Crystal record: La4Y2O9 (P3m1)

The starting structure is that of La2O3 (P-3m1), with 1/3 of the La replaced by Y in one ordered arrangement.

Our DFT code relaxed the cell in PBEsol, with our DFT code's soft PAW datasets, plane waves to 420 eV, Gaussian smearing of 0.02 eV. That geometry also served for the hybrid HSE06 (our DFT code).

Computing times, on virtual CPUs of a shared AMD EPYC server
Method | k-points | One run
PBEsol (our DFT code) | 7×7×2 | 39 s on 1 CPU
r2SCAN (our DFT code) | 7×7×2 | 79 s on 1 CPU
r2SCANh (VASP) | 4×4×1 | not given
HSE06 (our DFT code) | 4×4×1 | 93 s on 1 CPU
HSE06+BSE (VASP) | 7×7×1 | not given
One run is the wall time to compute the 15-atom cell from scratch, at fixed geometry with those k-points, plus any analysis of its bands, orbitals and charges, which differs between methods. Semilocal runs correct the energies, forces and stresses of HSE06 (our DFT code) for a coarse k-mesh, and a single run's time leaves them out. The time of a method with +BSE in its name includes its semilocal bands and screening, but not the run whose gap it borrows.

For the thermal conductivity, force constants were fitted to randomly displaced supercells, with k-meshes of their own, for the phonons' Boltzmann equation with three-phonon, four-phonon and isotope scattering. The crystal is perfect, ordered and at its 0 K volume, and conduction and scattering by electrons are left out. With r2SCAN or PBEsol, half of about 90 measured crystals came within a fifth and nine in ten within a factor of 2, not counting the softest and most anharmonic, for which no value is given. Heat that tunnels between modes is added, by Wigner's formula. Where vibrations are sensitive to thermal motion, as here, PBEsol has typically come out a sixth too low. A random alloy can conduct several times less than an ordered one, and tens of times less if its masses differ widely. The HSE06 k-mesh is coarse, which can put its gap about 0.05 eV off.

data_La4Y2O9
_symmetry_space_group_name_H-M 'P3m1'
_symmetry_Int_Tables_number 156
_cell_length_a 3.824
_cell_length_b 3.824
_cell_length_c 17.862
_cell_angle_alpha 90
_cell_angle_beta 90
_cell_angle_gamma 120
loop_
_atom_site_label
_atom_site_fract_x
_atom_site_fract_y
_atom_site_fract_z
O1 0.3333 0.6667 0.128
O2 0 0 0.2256
O3 0.6667 0.3333 0.0061
O4 0.3333 0.6667 0.4542
O5 0 0 0.5519
O6 0.6667 0.3333 0.3339
O7 0.3333 0.6667 0.7806
O8 0 0 0.8799
O9 0.6667 0.3333 0.6599
Y1 0.3333 0.6667 0.2514
Y2 0.3333 0.6667 0.5776
La1 0 0 0.0859
La2 0 0 0.4121
La3 0.3333 0.6667 0.9149
La4 0 0 0.7381

Band gap (eV): PBEsol gives 3.83, HSE06 gives 5.41
Formation energy (eV/atom): PBEsol gives −3.489
Volume per atom (Å³): PBEsol gives 15.08
Mean lattice thermal conductivity at 300 K (W/(m K)): PBEsol gives 2.81

In PBEsol the valence edge is mainly O p. mTASK in the program VASP has no result, as it failed a test of convergence. Excitons were added by the Bethe-Salpeter equation (HSE06+BSE, in VASP), on PBEsol bands moved rigidly to the gap of HSE06. The equation's k-mesh and limited bands can put its refractive index 5% off, or 10% near the absorption edge. HSE06's gap is often 1 to 3 eV too narrow in a wide-gap crystal, and about 1 eV in a thin film, which puts the excitons too low by as much, and an index up to 15% too high. In HSE06+BSE, the mean refractive index at 589 nm is 2.17.

At 0 K, PBEsol finds no imaginary vibration at the zone centre, though the machine-learned potential PET-OMAD-S finds it unstable, with imaginary vibration at the zone centre (down to 34i cm⁻¹).